Relaxed structures: Ge3SiO8

One point defect at a time was put into Ge3SiO8: O vacancy (site 3 of 3); Ge vacancy (site 2 of 2). The perfect cell has 36 atoms. Its lattice was held, and the atoms relaxed.

A neutral O vacancy (site 3 of 3) in Ge3SiO8 (C2/m), 36-atom cell, relaxed in PBEsol (VASP):
35
Lattice="-4.3502 2.838 -4.3657 4.3657 2.838 -4.3812 0.0077 -5.6759 -4.3734" pbc="T T T"
O 0.786 -1.277 -9.632
O 0.833 1.304 -9.558
Ge 0.024 2.837 -8.73
Si 0.225 -0.011 -8.551
O -0.863 -1.274 -8.008
O 3.567 -1.499 -7.928
O -0.811 1.297 -7.942
O -0.793 4.355 -7.917
O -2.993 -2.819 -7.498
O 1.206 -2.812 -7.5
O 1.428 -0.066 -7.384
O 1.293 2.815 -7.355
O -3.083 0.006 -7.341
Ge 2.153 -4.162 -6.608
Ge -2.166 -1.409 -6.573
Ge -2.189 1.433 -6.565
Ge 2.219 1.395 -6.508
Ge 2.301 -1.607 -6.432
O -1.289 -2.831 -5.764
O -1.299 2.866 -5.794
O -1.324 -0.008 -5.659
O 3.097 -0.019 -5.696
O 3.04 2.855 -5.653
O 0.836 -4.296 -5.214
O 0.815 -1.367 -5.169
O 0.81 1.331 -5.236
O -3.512 1.498 -5.194
Si 0.024 -5.659 -4.384
Ge -0.02 -2.834 -4.359
Si -0.002 -0.003 -4.369
Ge -0.047 2.85 -4.446
O -0.864 1.34 -3.583
O -0.847 -1.351 -3.525
O 1.325 0.023 -3.109
Ge -2.177 1.424 -2.21

A neutral Ge vacancy (site 2 of 2) in Ge3SiO8 (C2/m), 36-atom cell, spin-polarized, relaxed in PBEsol (VASP):
{"group": "P-1", "cell": {"a": 6.785, "b": 6.805, "c": 7.165, "alpha": 86.37, "beta": 86.52, "gamma": 79.78}, "sites": [["Ge", "1c", 0, 0.5, 0], ["Ge", "1d", 0.5, 0, 0], ["Ge", "2i", 0.1662, 0.1645, 0.6661], ["Ge", "2i", 0.1691, 0.6602, 0.6723], ["Ge", "2i", 0.3329, 0.831, 0.3326], ["O", "2i", 0.0467, 0.2349, 0.9038], ["O", "2i", 0.0864, 0.7892, 0.4423], ["O", "2i", 0.0914, 0.3864, 0.2376], ["O", "2i", 0.1103, 0.9195, 0.7789], ["O", "2i", 0.2209, 0.4085, 0.558], ["O", "2i", 0.2427, 0.5433, 0.8982], ["O", "2i", 0.2477, 0.9439, 0.097], ["O", "2i", 0.287, 0.0922, 0.4322], ["O", "2i", 0.3765, 0.569, 0.2588], ["O", "2i", 0.4185, 0.7217, 0.5726], ["O", "2i", 0.4196, 0.1255, 0.7724], ["O", "2i", 0.4405, 0.2401, 0.1246], ["Si", "1a", 0, 0, 0], ["Si", "2i", 0.3345, 0.3339, 0.3311]]}
